Orthorhombic Ag2NiFeF7 from first principles

The starting structure is Materials Project mp-1212687.

Method
VASP relaxed the atoms and the lattice in PBE+U, with PBE PAW potentials (F, Fe_pv, Ni_pv, Ag), a 520 eV cutoff, Gaussian smearing of 0.05 eV, U = 5.3 eV on Fe d, U = 6.2 eV on Ni d and 4×4×4 k-points along the computed cell's own vectors. r2SCAN was run once at that geometry, with no U, from the same starting spins. The spins are collinear and spin–orbit coupling is left out, so no moment has an orbital part. An atom's moment is the part within a sphere round it, so the atoms' moments needn't add up to the cell's. In a test, such moments on V to Ni lay typically 0.2 to 0.4 μB from measured ordered moments. In a test, a search of spin orders like the one below ended with antiparallel spins for three in four known antiferromagnets, and with parallel ones for seven in eight ferromagnets.

Computing times, on virtual CPUs of a shared server
Method | k-points | Work | Runs | Total CPU time
PBE+U (VASP) | 4×4×4 | 1 cell of 22 atoms, relaxed | 12 | 14 h
r2SCAN (VASP) | 4×4×4 | 1 cell of 22 atoms, fixed geometry | 1 | 2.9 h
A total includes any relaxation, mostly from another method's geometry, and further runs for band edges, spin states, other properties or references, whose cells and meshes can differ.

The PBE+U formation energy is against the pure elements, each relaxed by the same method but with no U on Fe or Ni. It includes the fitted corrections of Wang et al. (2021) that the Materials Project uses: −0.462 eV for each F, −2.256 eV for each Fe and −2.541 eV for each Ni. In a test on known compounds, such values lay typically 0.05 eV per atom from measured enthalpies, and over 0.18 in one case of ten. It doesn't show whether the crystal is stable against other compounds.

Structure
The crystal is orthorhombic (Imma). Its 22-atom cell in extended XYZ format, in Å:
22
Lattice="-3.7645 5.2523 3.8457 3.7645 -5.2523 3.8457 3.7645 5.2523 -3.8457" pbc="T T T"
F 0 1.004 5.599
F 3.765 -1.004 1.753
F 1.477 1.263 3.24
F -1.477 3.989 3.24
F 1.477 3.989 3.24
F 2.288 6.515 -0.606
F 1.477 -1.263 4.452
F 2.288 1.263 0.606
F 5.241 1.263 0.606
F 2.288 3.989 0.606
F 3.765 2.626 2.58
F 3.765 4.248 -1.753
F 0 6.256 2.093
F 0 2.626 1.265
Fe -1.882 2.626 1.923
Fe 1.882 2.626 1.923
Ni 0 0 3.846
Ni 3.765 0 0
Ag 0 0 0
Ag 0 5.252 0
Ag 1.882 -2.626 1.923
Ag 1.882 2.626 -1.923

Spin moments in μB, in the same order of atoms:
PBE+U: −0.02 −0.02 0.06 0.06 0.06 0.06 0.06 0.06 0.06 0.06 0.12 −0.02 −0.02 0.12 4.42 4.42 −1.83 −1.83 0.01 0.01 0.00 0.00
r2SCAN: −0.03 −0.03 0.07 0.07 0.07 0.07 0.07 0.07 0.07 0.07 0.14 −0.03 −0.03 0.14 4.26 4.26 −1.72 −1.72 0.02 0.02 0.00 0.00

Results
Net spin moment of the 22-atom cell: PBE+U gives 6.00 μB, r2SCAN gives 6.00 μB
Formation energy: PBE+U gives −2.062 eV/atom
Volume: PBE+U gives 13.83 Å³ per atom

In PBE+U the state given has antiparallel spins that don't cancel, and a gap at the computed k-points. Its spins started with sizes of 5 μB on Fe and 1 μB on Ni. The crystal was first relaxed from a start with parallel spins, and two other patterns of signs were then tried at that geometry. The lower lay 35 meV per atom of Fe or Ni below the first state, so it was relaxed in its turn and is the one given. The first had parallel spins, with a net moment of 14.00 μB for this cell. An order that wasn't tried may lie lower. The relaxation kept the symmetry of the atoms and their starting spins. Any distortions of under 0.02 Å were then averaged out.